Relaxed structures: NbVO5

Shear strain was applied to NbVO5 between [010] and [100]. The strain is the decrease of the right angle between them, in hundredths of a radian. Indices refer to the conventional cell of the ordered crystal (Cm). Only the atoms relaxed in the strained cells.

NbVO5 (Cm), relaxed in r2SCAN (VASP):
{"group": "Cm", "cell": {"a": 12.31, "b": 3.704, "c": 4.012, "beta": 90.79}, "sites": [["Nb", "2a", 0.1474, 0, 0.0743], ["O", "2a", 0.1448, 0, 0.5159], ["O", "2a", 0.1905, 0.5, 0.0025], ["O", "2a", 0.3216, 0, 0.9935], ["O", "2a", 0.3501, 0.5, 0.5073], ["O", "2a", 0.4925, 0.5, 0.0004], ["V", "2a", 0.3532, 0.5, 0.9062]]}

NbVO5 (Cm), relaxed in PBE+U (SIESTA):
{"group": "Cm", "cell": {"a": 12.389, "b": 3.741, "c": 4.079, "beta": 90.66}, "sites": [["Nb", "2a", 0.1464, 0, 0.0787], ["O", "2a", 0.1452, 0, 0.5157], ["O", "2a", 0.1903, 0.5, 0.0007], ["O", "2a", 0.3218, 0, 0.9933], ["O", "2a", 0.3509, 0.5, 0.5076], ["O", "2a", 0.4931, 0.5, 0.0021], ["V", "2a", 0.3523, 0.5, 0.9019]]}

NbVO5 (Cm), +2.25% shear strain between [010] and [100], relaxed in r2SCAN (VASP):
7
Lattice="-1.7827 6.1333 0.0075 1.9211 6.175 0.0075 -0.0005 -0.0521 -4.0142" pbc="T T T"
O 0.032 3.906 -3.984
V 0.085 10.454 -3.625
O 0.069 1.755 -2.068
O 0.09 10.437 -2.025
Nb 0.051 1.809 -0.296
O 1.892 6.083 0.006
O 0.117 8.5 0.001

NbVO5 (Cm), +2.25% shear strain between [010] and [100], relaxed in PBE (VASP):
7
Lattice="-1.7937 6.1673 -0.0003 1.9327 6.2091 -0.0002 -0.0007 -0.0473 -4.0995" pbc="T T T"
O 0.032 3.925 -4.072
V 0.083 10.52 -3.707
O 0.066 1.761 -2.09
O 0.089 10.517 -2.104
Nb 0.051 1.819 -0.319
O 0.117 8.536 -0.008
O 0.115 12.285 0

NbVO5 (Cm), +2.25% shear strain between [010] and [100], relaxed in PBE+U (SIESTA):
7
Lattice="-1.8008 6.1761 -0.0007 1.9406 6.2181 -0.0007 -0.0005 -0.0471 -4.0747" pbc="T T T"
O 0.031 3.941 -4.049
V 0.089 10.522 -3.678
O 0.067 1.774 -2.101
O 0.091 10.523 -2.069
Nb 0.051 1.81 -0.318
O 1.913 6.133 -0.009
O 0.117 8.557 -0.004

NbVO5 (Cm), +4.5% shear strain between [010] and [100], relaxed in r2SCAN (VASP):
7
Lattice="-1.7135 6.1124 0.0075 1.9903 6.1958 0.0076 -0.0011 -0.0521 -4.0142" pbc="T T T"
O 0.063 3.904 -3.985
V 0.169 10.455 -3.626
O 0.139 1.749 -2.065
O 0.181 10.438 -2.026
Nb 0.101 1.808 -0.294
O 1.932 6.105 0.005
O 0.233 8.504 0

NbVO5 (Cm), +4.5% shear strain between [010] and [100], relaxed in PBE (VASP):
7
Lattice="-1.7241 6.1463 -0.0003 2.0023 6.2301 -0.0002 -0.0012 -0.0473 -4.0995" pbc="T T T"
O 0.065 3.924 -4.073
V 0.168 10.521 -3.709
O 0.132 1.757 -2.088
O 0.178 10.518 -2.105
Nb 0.102 1.817 -0.317
O 1.955 6.14 0
O 0.233 8.539 -0.008

NbVO5 (Cm), +4.5% shear strain between [010] and [100], relaxed in PBE+U (SIESTA):
7
Lattice="-1.7309 6.1552 -0.0007 2.0105 6.2391 -0.0007 -0.0011 -0.0471 -4.0747" pbc="T T T"
O 0.061 3.94 -4.05
V 0.18 10.523 -3.68
O 0.134 1.769 -2.099
O 0.182 10.524 -2.071
Nb 0.101 1.809 -0.316
O 1.956 6.156 -0.01
O 0.233 8.56 -0.005

NbVO5 (Cm), +6.75% shear strain between [010] and [100], relaxed in r2SCAN (VASP):
7
Lattice="-1.6443 6.0916 0.0074 2.0595 6.2166 0.0076 -0.0016 -0.0521 -4.0142" pbc="T T T"
O 0.094 3.901 -3.986
V 0.259 10.458 -3.628
O 0.207 1.74 -2.062
O 0.272 10.44 -2.027
Nb 0.15 1.807 -0.29
O 1.971 6.129 0.005
O 0.348 8.51 -0.001

NbVO5 (Cm), +6.75% shear strain between [010] and [100], relaxed in PBE (VASP):
7
Lattice="-1.6545 6.1253 -0.0003 2.0719 6.251 -0.0002 -0.0017 -0.0473 -4.0995" pbc="T T T"
O 0.096 3.922 -4.075
V 0.259 10.523 -3.711
O 0.196 1.75 -2.084
O 0.269 10.52 -2.107
Nb 0.15 1.816 -0.314
O 2 6.163 -0.001
O 0.348 8.545 -0.009

NbVO5 (Cm), +6.75% shear strain between [010] and [100], relaxed in PBE+U (SIESTA):
7
Lattice="-1.661 6.1342 -0.0007 2.0804 6.2601 -0.0007 -0.0016 -0.0471 -4.0747" pbc="T T T"
O 0.091 3.936 -4.051
V 0.273 10.526 -3.682
O 0.2 1.761 -2.096
O 0.274 10.527 -2.073
Nb 0.149 1.808 -0.312
O 1.999 6.179 -0.01
O 0.348 8.565 -0.006
